Relaxed structures: PdTaF6

In PdTaF6, every Pd atom was replaced by Ni, Cu or Pt. Each began in the structure of PdTaF6, and the atoms and the lattice relaxed within its symmetry.

PdTaF6 (C2/m), relaxed in r2SCAN+rVV10 (VASP) (doubtful: two programs disagree under rev-vdW-DF2):
{"group": "C2/m", "cell": {"a": 7.647, "b": 5.976, "c": 5.309, "beta": 109.71}, "sites": [["F", "4i", 0.2427, 0.5, 0.478], ["F", "8j", 0.0733, 0.275, 0.7753], ["Pd", "2a", 0, 0, 0], ["Ta", "2d", 0, 0.5, 0.5]]}

PdTaF6 (C2/m), relaxed in rev-vdW-DF2 (VASP) (doubtful: two programs disagree under rev-vdW-DF2):
{"group": "C2/m", "cell": {"a": 8.1, "b": 5.999, "c": 5.322, "beta": 110.14}, "sites": [["F", "4i", 0.229, 0.5, 0.4738], ["F", "8j", 0.073, 0.2732, 0.7755], ["Pd", "2a", 0, 0, 0], ["Ta", "2d", 0, 0.5, 0.5]]}

NiTaF6 (C2/m), spin-polarized, relaxed in rev-vdW-DF2 (VASP):
{"group": "C2/m", "cell": {"a": 8.452, "b": 5.65, "c": 5.11, "beta": 112.03}, "sites": [["F", "4i", 0.2256, 0.5, 0.4983], ["F", "8j", 0.0666, 0.2563, 0.7905], ["Ni", "2a", 0, 0, 0], ["Ta", "2d", 0, 0.5, 0.5]]}

CuTaF6 (C2/m), unstable to distortion according to a learned potential, relaxed in rev-vdW-DF2 (VASP):
{"group": "C2/m", "cell": {"a": 9.145, "b": 5.851, "c": 5.221, "beta": 121.84}, "sites": [["Cu", "2a", 0, 0, 0], ["F", "4i", 0.2292, 0.5, 0.5684], ["F", "8j", 0.0685, 0.2656, 0.8035], ["Ta", "2d", 0, 0.5, 0.5]]}

NiTaF6 (C2/m), held on the lattice of PdTaF6, spin-polarized, relaxed in r2SCAN+rVV10 (VASP):
{"group": "C2/m", "cell": {"a": 7.662, "b": 5.971, "c": 5.31, "beta": 109.86}, "sites": [["F", "4i", 0.2452, 0, 0.4668], ["F", "8j", 0.0491, 0.2693, 0.7736], ["Ni", "2a", 0, 0, 0], ["Ta", "2d", 0, 0.5, 0.5]]}

NiTaF6 (C2/m), held on the lattice of PdTaF6, spin-polarized, relaxed in rev-vdW-DF2 (VASP):
{"group": "C2/m", "cell": {"a": 8.101, "b": 5.999, "c": 5.322, "beta": 110.14}, "sites": [["F", "4i", 0.2438, 0.5, 0.5408], ["F", "8j", 0.0444, 0.2675, 0.7729], ["Ni", "2a", 0, 0, 0], ["Ta", "2d", 0, 0.5, 0.5]]}
